Computed properties of ScTiP2 (R-3m)

This crystal was modelled from ScHfP2 (R-3m) by replacing Hf by Ti.

Method
VASP relaxed the cell in PBEsol, with PBE PAW potentials (P, Sc_sv, Ti_sv), a 450 eV cutoff, Gaussian smearing of 0.1 eV. That geometry also served for the hybrid HSE06 (VASP). A copy was also relaxed with the machine-learned potential MACE-MPA-0 and LDA (GPAW).

Computing times, on virtual CPUs of a shared Intel Xeon server
Method | k-points | One run
PBEsol (VASP) | 11×11×11 | not given
LDA (GPAW) | 11×11×11 | 3.6 min on 2 CPUs
HSE06 (VASP) | 10×10×10 | not given
RPA@r2SCAN (VASP) | n/a | not given
MACE-MPA-0 | n/a | under 1 s on 1 CPU
PBEsol+DMFT (w2dynamics) | 14×14×14 | not given
One run is the wall time to compute the 4-atom cell from scratch, at fixed geometry with those k-points, plus any analysis of its bands, orbitals and charges, which differs between methods. HSE06 (VASP) takes its exact exchange from every second k-point along each axis. The RPA's time for a cell covers about twenty starts of its program, on the primitive cell and several k-meshes, which count as one run. DMFT's k-points and times are for primitive cells, which can have fewer atoms, and one run covers its bands and all the iterations of its loop.

The formation energy's elemental references include orthorhombic P. The Fermi velocity is from interpolated bands, which at times puts it 10 to 20% too low. HSE06 tends to make a metal's bands too wide and its moments too large, so a GGA is often nearer to measurement. The density of states is a broadened average over interpolated bands, and can be 20% or more from the value at the Fermi level itself.

Structure
Trigonal, R-3m (No. 166, hexagonal axes), with a = 3.580 Å, c = 17.721 Å
P 6c (0, 0, 0.2452)
Sc 3a (0, 0, 0)
Ti 3b (0, 0, 1/2)

Properties
Property | PBEsol | HSE06 | MACE-MPA-0 | LDA
Formation energy (eV/atom) | −1.362 | n/a | −1.316 | −1.415
Volume per atom (Å³) | 16.39 | n/a | 16.70 | 15.97
Bulk modulus (GPa) | 125 | n/a | 122 | n/a
Density of states at E_F (states/eV per atom) | 0.51 | 0.41 | n/a | 0.50
Shear modulus (GPa) | 76 | n/a | 95 | n/a
Debye temperature from elasticity (K) | 574 | n/a | 637 | n/a
Highest phonon at Γ (cm⁻¹) | 379 | n/a | 362 | n/a
Mean Fermi velocity (10⁵ m/s) | 4.4 | 5.8 | n/a | 4.4

It has no band gap in PBEsol, and the states at the Fermi level are mainly Ti d. It has none in HSE06 either. Dynamical mean-field theory (PBEsol+DMFT in w2dynamics; U = 3.7 eV and J = 0.57 eV on Ti d; a static U of 2 eV on P p) describes the paramagnet at 600 K. Such results depend on U and J, and some true Mott insulators stay metals. The paramagnet is a Fermi liquid. It has a mass enhancement of 1.1 and no large unscreened d moment.

Stability
At 0 K, PBEsol finds no imaginary vibration at the zone centre. The RPA's numerical error is about 5 meV per atom in a crystal with a clear gap and 15 in one without, or at times three times that, so it doesn't resolve smaller differences. In RPA@r2SCAN (VASP), at the PBEsol geometry and so with some strain energy, this crystal's formation energy from the elements is −1.361 eV/atom.